Relaxed structures: Ge7Si4C

One point defect at a time was put into Ge7Si4C: Ge vacancy (site 4 of 7); Si-on-Ge antisite (site 5 of 7). The perfect cell has 36 atoms. Its lattice was held, and the atoms relaxed.

Ge7Si4C (Cm), relaxed in r2SCAN:
{"group": "Cm", "cell": {"a": 14.248, "b": 3.814, "c": 9.133, "beta": 106.07}, "sites": [["C", "2a", 0.4687, 0.5, 0.3728], ["Ge", "2a", 0.0286, 0, 0.6026], ["Ge", "2a", 0.0706, 0.5, 0.1002], ["Ge", "2a", 0.0779, 0, 0.264], ["Ge", "2a", 0.1999, 0.5, 0.9715], ["Ge", "2a", 0.2569, 0.5, 0.5751], ["Ge", "2a", 0.3866, 0, 0.3119], ["Ge", "2a", 0.4213, 0, 0.9004], ["Si", "2a", 0.1287, 0.5, 0.6942], ["Si", "2a", 0.2458, 0, 0.4206], ["Si", "2a", 0.3032, 0, 0.0399], ["Si", "2a", 0.4119, 0.5, 0.7468]]}

Ge7Si4C (Cm), relaxed in PBEsol:
{"group": "Cm", "cell": {"a": 14.215, "b": 3.808, "c": 9.121, "beta": 106.12}, "sites": [["C", "2a", 0.4684, 0.5, 0.3729], ["Ge", "2a", 0.0286, 0, 0.6018], ["Ge", "2a", 0.07, 0.5, 0.1002], ["Ge", "2a", 0.0772, 0, 0.265], ["Ge", "2a", 0.2, 0.5, 0.9727], ["Ge", "2a", 0.2561, 0.5, 0.574], ["Ge", "2a", 0.3889, 0, 0.3135], ["Ge", "2a", 0.4204, 0, 0.8992], ["Si", "2a", 0.1287, 0.5, 0.6952], ["Si", "2a", 0.2462, 0, 0.4186], ["Si", "2a", 0.3037, 0, 0.0416], ["Si", "2a", 0.4119, 0.5, 0.7454]]}

A neutral Ge vacancy (site 4 of 7) in Ge7Si4C (Cm), 36-atom cell, relaxed in r2SCAN (doubtful: the result may have an error that comes from the set-up or the analysis):
35
Lattice="-7.124 -5.7211 0.0066 7.124 -5.7211 -0.0066 -2.5199 0 8.7787" pbc="T T T"
Si -2.863 -5.739 0.295
Si 4.261 -3.797 0.288
Si 4.204 -7.628 0.378
Ge 0.799 -9.587 0.916
Ge 0.799 -5.669 0.916
Ge 0.773 -1.907 0.888
Ge 0.357 -7.628 2.257
Ge -6.682 -5.756 2.374
Ge 0.442 -3.779 2.367
Ge -2.422 -9.484 2.721
Ge -2.422 -5.772 2.721
Ge -2.43 -1.907 2.773
C -1.51 -7.628 2.869
C 5.73 -5.727 3.276
C -1.394 -3.808 3.282
Si 2.376 -7.628 3.687
Si -4.7 -5.719 3.763
Si 2.424 -3.817 3.757
Ge 2.053 -5.766 5.095
Ge -5.071 -3.769 5.101
Ge -4.632 -7.628 5.157
Ge -8.263 -5.71 5.299
Ge -1.139 -3.825 5.292
Si 0.217 -1.907 6.095
Si -0.154 -9.371 6.154
Si -0.154 -5.885 6.154
Si -2.558 -7.628 6.493
Si 3.922 -5.745 6.545
Si -3.202 -3.79 6.552
Ge -3.299 -9.494 7.881
Ge -3.299 -5.762 7.881
Ge -3.403 -1.907 7.949
Ge -6.711 -7.628 8.522
Ge 0.414 -5.713 8.517
Ge -6.71 -3.822 8.523

A neutral Ge vacancy (site 4 of 7) in Ge7Si4C (Cm), 36-atom cell, relaxed in PBEsol (doubtful: the result may have an error that comes from the set-up or the analysis):
35
Lattice="-7.1077 -5.7116 0.011 7.1077 -5.7116 -0.011 -2.5195 0 8.7658" pbc="T T T"
Si -2.835 -5.733 0.296
Si 4.273 -3.786 0.285
Si 4.181 -7.615 0.382
Ge 0.79 -9.575 0.918
Ge 0.79 -5.656 0.918
Ge 0.769 -1.904 0.887
Ge 0.336 -7.615 2.273
Ge -6.687 -5.754 2.39
Ge 0.421 -3.765 2.379
Ge -2.414 -9.488 2.732
Ge -2.414 -5.743 2.732
Ge -2.417 -1.904 2.779
C -1.521 -7.615 2.914
C 5.701 -5.725 3.271
C -1.407 -3.794 3.282
Si 2.37 -7.615 3.671
Si -4.695 -5.7 3.773
Si 2.413 -3.819 3.762
Ge 1.998 -5.77 5.095
Ge -5.109 -3.749 5.106
Ge -4.554 -7.615 5.174
Ge -8.245 -5.713 5.295
Ge -1.138 -3.806 5.284
Si -0.236 -9.316 6.141
Si -0.236 -5.915 6.141
Si 0.243 -1.904 6.082
Si -2.339 -7.615 6.377
Si 3.897 -5.733 6.52
Si -3.211 -3.786 6.531
Ge -3.279 -9.433 7.83
Ge -3.279 -5.798 7.83
Ge -3.412 -1.904 7.942
Ge -6.699 -7.615 8.52
Ge 0.407 -5.694 8.494
Ge -6.701 -3.825 8.505

A neutral Si-on-Ge antisite (site 5 of 7) in Ge7Si4C (Cm), 36-atom cell, relaxed in r2SCAN:
36
Lattice="-7.124 -5.7211 0.0066 7.124 -5.7211 -0.0066 -2.5199 0 8.7787" pbc="T T T"
Si 4.247 -7.628 0.327
Si 4.217 -3.813 0.345
Si -2.907 -5.723 0.352
Ge 0.756 -9.533 0.879
Ge 0.756 -5.723 0.879
Ge 0.729 -1.907 0.857
Ge 0.443 -7.628 2.317
Ge -6.68 -5.723 2.321
Ge 0.444 -3.812 2.314
Ge -2.403 -9.536 2.739
Ge -2.403 -5.721 2.739
Ge -2.402 -1.907 2.733
C -1.387 -7.628 3.273
C 5.736 -5.722 3.268
C -1.388 -3.813 3.274
Si 2.441 -7.628 3.687
Si -4.681 -5.721 3.698
Si 2.443 -3.814 3.692
Ge 2.213 -5.724 5.049
Ge -4.91 -7.628 5.053
Ge -4.911 -3.811 5.056
Ge -1.111 -7.628 5.29
Ge -8.239 -5.725 5.3
Ge -1.115 -3.81 5.293
Si 0.082 -9.537 6.092
Si 0.082 -5.72 6.092
Si 0.088 -1.907 6.091
Si -3.136 -7.628 6.559
Si 3.985 -5.747 6.569
Si -3.139 -3.788 6.576
Ge -3.389 -9.54 7.906
Ge -3.389 -5.716 7.906
Si -3.385 -1.907 7.908
Ge -6.731 -7.628 8.531
Ge 0.406 -5.725 8.524
Ge -6.718 -3.81 8.53

A neutral Si-on-Ge antisite (site 5 of 7) in Ge7Si4C (Cm), 36-atom cell, relaxed in PBEsol:
36
Lattice="-7.1077 -5.7116 0.011 7.1077 -5.7116 -0.011 -2.5195 0 8.7658" pbc="T T T"
Si 4.243 -7.615 0.337
Si -2.898 -5.713 0.367
Si 4.21 -3.806 0.356
Ge 0.746 -9.517 0.877
Ge 0.746 -5.714 0.877
Ge 0.718 -1.904 0.855
Ge 0.428 -7.615 2.322
Ge -6.678 -5.714 2.33
Ge 0.429 -3.805 2.319
Ge -2.373 -9.52 2.749
Ge -2.373 -5.711 2.749
Ge -2.371 -1.904 2.742
C -1.39 -7.615 3.269
C 5.717 -5.713 3.259
C -1.391 -3.806 3.27
Si 2.443 -7.615 3.662
Si -4.663 -5.711 3.678
Si 2.445 -3.808 3.667
Ge -4.91 -7.615 5.038
Ge 2.197 -5.715 5.031
Ge -4.911 -3.805 5.042
Ge -1.11 -7.615 5.274
Ge -8.222 -5.716 5.289
Ge -1.114 -3.804 5.278
Si 0.076 -9.521 6.09
Si 0.076 -5.71 6.09
Si 0.082 -1.904 6.09
Si -3.129 -7.615 6.539
Si 3.974 -5.739 6.545
Si -3.133 -3.78 6.556
Ge -3.395 -9.525 7.885
Ge -3.395 -5.706 7.885
Si -3.39 -1.904 7.887
Ge -6.724 -7.615 8.532
Ge 0.399 -5.716 8.52
Ge -6.709 -3.803 8.531
